Relaxed structures: YBS3

Biaxial strain was applied to YBS3 in the (001) plane. Positive strain is tensile. Indices refer to the conventional cell of the ordered crystal (C2/m). The atoms and the rest of the lattice relaxed, so that the only stress is the imposed one.

YBS3 (C2/m), relaxed in HSE06 (our DFT code):
{"group": "C2/m", "cell": {"a": 10.729, "b": 8.047, "c": 4.191, "beta": 92.82}, "sites": [["B", "4g", 0, 0.3319, 0], ["S", "4i", 0.0927, 0.5, 0.7771], ["S", "8j", 0.1267, 0.2076, 0.2259], ["Y", "4i", 0.2202, 0, 0.7423]]}

YBS3 (C2/m), relaxed in r2SCAN+D3(BJ)-ATM (our DFT code):
{"group": "C2/m", "cell": {"a": 10.693, "b": 8.068, "c": 4.167, "beta": 92.37}, "sites": [["B", "4g", 0, 0.3316, 0], ["S", "4i", 0.0939, 0.5, 0.7748], ["S", "8j", 0.1258, 0.207, 0.2278], ["Y", "4i", 0.2193, 0, 0.7407]]}

YBS3 (C2/m), relaxed in vdW-DF2 (SIESTA):
{"group": "C2/m", "cell": {"a": 11.053, "b": 8.268, "c": 4.323, "beta": 93.04}, "sites": [["B", "4g", 0, 0.3312, 0], ["S", "4i", 0.0935, 0.5, 0.7781], ["S", "8j", 0.1267, 0.2066, 0.227], ["Y", "4i", 0.2196, 0, 0.7494]]}

YBS3 (C2/m), +0.75% biaxial strain in the (001) plane, relaxed in HSE06 (our DFT code):
{"group": "C2/m", "cell": {"a": 10.81, "b": 8.108, "c": 4.161, "beta": 92.87}, "sites": [["B", "4g", 0, 0.332, 0], ["S", "4i", 0.0922, 0.5, 0.7773], ["S", "8j", 0.1267, 0.2083, 0.2253], ["Y", "4i", 0.2207, 0, 0.741]]}

YBS3 (C2/m), +0.75% biaxial strain in the (001) plane, relaxed in PBEsol (our DFT code):
{"group": "C2/m", "cell": {"a": 10.721, "b": 8.072, "c": 4.084, "beta": 92.29}, "sites": [["B", "4g", 0, 0.3309, 0], ["S", "4i", 0.0933, 0.5, 0.7711], ["S", "8j", 0.1271, 0.2078, 0.2291], ["Y", "4i", 0.2201, 0, 0.7381]]}

YBS3 (C2/m), +0.75% biaxial strain in the (001) plane, relaxed in r2SCAN (our DFT code):
{"group": "C2/m", "cell": {"a": 10.83, "b": 8.15, "c": 4.162, "beta": 92.64}, "sites": [["B", "4g", 0, 0.3317, 0], ["S", "4i", 0.0929, 0.5, 0.7764], ["S", "8j", 0.126, 0.2079, 0.2258], ["Y", "4i", 0.2205, 0, 0.7398]]}

YBS3 (C2/m), +0.75% biaxial strain in the (001) plane, relaxed in r2SCAN+D3(BJ)-ATM (our DFT code):
{"group": "C2/m", "cell": {"a": 10.771, "b": 8.129, "c": 4.136, "beta": 92.41}, "sites": [["B", "4g", 0, 0.3316, 0], ["S", "4i", 0.0935, 0.5, 0.775], ["S", "8j", 0.1258, 0.2077, 0.2272], ["Y", "4i", 0.2198, 0, 0.7394]]}

YBS3 (C2/m), +0.75% biaxial strain in the (001) plane, relaxed in vdW-DF2 (SIESTA):
{"group": "C2/m", "cell": {"a": 11.135, "b": 8.329, "c": 4.293, "beta": 93.07}, "sites": [["B", "4g", 0, 0.3312, 0], ["S", "4i", 0.0932, 0.5, 0.7783], ["S", "8j", 0.1266, 0.207, 0.2262], ["Y", "4i", 0.2201, 0, 0.7479]]}

YBS3 (C2/m), +1.5% biaxial strain in the (001) plane, relaxed in HSE06 (our DFT code):
{"group": "C2/m", "cell": {"a": 10.89, "b": 8.168, "c": 4.132, "beta": 92.92}, "sites": [["B", "4g", 0, 0.3321, 0], ["S", "4i", 0.0918, 0.5, 0.7776], ["S", "8j", 0.1266, 0.209, 0.2246], ["Y", "4i", 0.2212, 0, 0.7398]]}

YBS3 (C2/m), +1.5% biaxial strain in the (001) plane, relaxed in PBEsol (our DFT code):
{"group": "C2/m", "cell": {"a": 10.8, "b": 8.132, "c": 4.055, "beta": 92.38}, "sites": [["B", "4g", 0, 0.3311, 0], ["S", "4i", 0.0928, 0.5, 0.7713], ["S", "8j", 0.1271, 0.2085, 0.2285], ["Y", "4i", 0.2203, 0, 0.737]]}

YBS3 (C2/m), +1.5% biaxial strain in the (001) plane, relaxed in r2SCAN (our DFT code):
{"group": "C2/m", "cell": {"a": 10.91, "b": 8.21, "c": 4.134, "beta": 92.71}, "sites": [["B", "4g", 0, 0.3318, 0], ["S", "4i", 0.0925, 0.5, 0.7767], ["S", "8j", 0.126, 0.2085, 0.2251], ["Y", "4i", 0.2209, 0, 0.7387]]}

YBS3 (C2/m), +1.5% biaxial strain in the (001) plane, relaxed in r2SCAN+D3(BJ)-ATM (our DFT code):
{"group": "C2/m", "cell": {"a": 10.851, "b": 8.19, "c": 4.107, "beta": 92.47}, "sites": [["B", "4g", 0, 0.3317, 0], ["S", "4i", 0.0931, 0.5, 0.7753], ["S", "8j", 0.1257, 0.2083, 0.2265], ["Y", "4i", 0.2201, 0, 0.7381]]}

YBS3 (C2/m), +1.5% biaxial strain in the (001) plane, relaxed in vdW-DF2 (SIESTA):
{"group": "C2/m", "cell": {"a": 11.218, "b": 8.391, "c": 4.262, "beta": 93.1}, "sites": [["B", "4g", 0, 0.3312, 0], ["S", "4i", 0.0929, 0.5, 0.7786], ["S", "8j", 0.1265, 0.2075, 0.2255], ["Y", "4i", 0.2203, 0, 0.7466]]}

YBS3 (C2/m), +2.25% biaxial strain in the (001) plane, relaxed in HSE06 (our DFT code):
{"group": "C2/m", "cell": {"a": 10.97, "b": 8.229, "c": 4.105, "beta": 92.99}, "sites": [["B", "4g", 0, 0.3322, 0], ["S", "4i", 0.0914, 0.5, 0.778], ["S", "8j", 0.1266, 0.2097, 0.2239], ["Y", "4i", 0.2215, 0, 0.7385]]}

YBS3 (C2/m), +2.25% biaxial strain in the (001) plane, relaxed in PBEsol (our DFT code):
{"group": "C2/m", "cell": {"a": 10.88, "b": 8.192, "c": 4.025, "beta": 92.38}, "sites": [["B", "4g", 0, 0.3311, 0], ["S", "4i", 0.0925, 0.5, 0.7717], ["S", "8j", 0.127, 0.2093, 0.228], ["Y", "4i", 0.2207, 0, 0.7357]]}

YBS3 (C2/m), +2.25% biaxial strain in the (001) plane, relaxed in r2SCAN (our DFT code):
{"group": "C2/m", "cell": {"a": 10.99, "b": 8.271, "c": 4.106, "beta": 92.77}, "sites": [["B", "4g", 0, 0.3319, 0], ["S", "4i", 0.0921, 0.5, 0.7772], ["S", "8j", 0.1259, 0.2092, 0.2244], ["Y", "4i", 0.2213, 0, 0.7373]]}

YBS3 (C2/m), +2.25% biaxial strain in the (001) plane, relaxed in r2SCAN+D3(BJ)-ATM (our DFT code):
{"group": "C2/m", "cell": {"a": 10.931, "b": 8.25, "c": 4.079, "beta": 92.52}, "sites": [["B", "4g", 0, 0.3318, 0], ["S", "4i", 0.0927, 0.5, 0.7757], ["S", "8j", 0.1257, 0.2089, 0.2258], ["Y", "4i", 0.2204, 0, 0.7368]]}

YBS3 (C2/m), +2.25% biaxial strain in the (001) plane, relaxed in vdW-DF2 (SIESTA):
{"group": "C2/m", "cell": {"a": 11.301, "b": 8.453, "c": 4.233, "beta": 93.13}, "sites": [["B", "4g", 0, 0.3312, 0], ["S", "4i", 0.0927, 0.5, 0.7789], ["S", "8j", 0.1265, 0.2079, 0.2247], ["Y", "4i", 0.2206, 0, 0.7451]]}

YBS3 (C2/m), +2.25% biaxial strain in the (001) plane, other dimensions held, relaxed in HSE06 (our DFT code):
{"group": "C2/m", "cell": {"a": 10.971, "b": 8.229, "c": 4.191, "beta": 92.87}, "sites": [["B", "4g", 0, 0.3324, 0], ["S", "4i", 0.0912, 0.5, 0.7801], ["S", "8j", 0.1266, 0.2097, 0.2214], ["Y", "4i", 0.2227, 0, 0.7419]]}

YBS3 (C2/m), +2.25% biaxial strain in the (001) plane, other dimensions held, relaxed in PBEsol (our DFT code):
{"group": "C2/m", "cell": {"a": 10.88, "b": 8.192, "c": 4.116, "beta": 92.3}, "sites": [["B", "4g", 0, 0.3312, 0], ["S", "4i", 0.0925, 0.5, 0.7743], ["S", "8j", 0.127, 0.209, 0.225], ["Y", "4i", 0.2218, 0, 0.7374]]}

YBS3 (C2/m), +2.25% biaxial strain in the (001) plane, other dimensions held, relaxed in r2SCAN (our DFT code):
{"group": "C2/m", "cell": {"a": 10.991, "b": 8.271, "c": 4.193, "beta": 92.65}, "sites": [["B", "4g", 0, 0.332, 0], ["S", "4i", 0.0921, 0.5, 0.7793], ["S", "8j", 0.1259, 0.2092, 0.2219], ["Y", "4i", 0.2225, 0, 0.7403]]}

YBS3 (C2/m), +2.25% biaxial strain in the (001) plane, other dimensions held, relaxed in r2SCAN+D3(BJ)-ATM (our DFT code):
{"group": "C2/m", "cell": {"a": 10.932, "b": 8.25, "c": 4.167, "beta": 92.42}, "sites": [["B", "4g", 0, 0.3319, 0], ["S", "4i", 0.0926, 0.5, 0.7779], ["S", "8j", 0.1257, 0.2089, 0.2234], ["Y", "4i", 0.2216, 0, 0.7395]]}

YBS3 (C2/m), +2.25% biaxial strain in the (001) plane, other dimensions held, relaxed in vdW-DF2 (SIESTA):
{"group": "C2/m", "cell": {"a": 11.301, "b": 8.453, "c": 4.324, "beta": 93.1}, "sites": [["B", "4g", 0, 0.3314, 0], ["S", "4i", 0.0923, 0.5, 0.7806], ["S", "8j", 0.1265, 0.2083, 0.2229], ["Y", "4i", 0.2217, 0, 0.75]]}
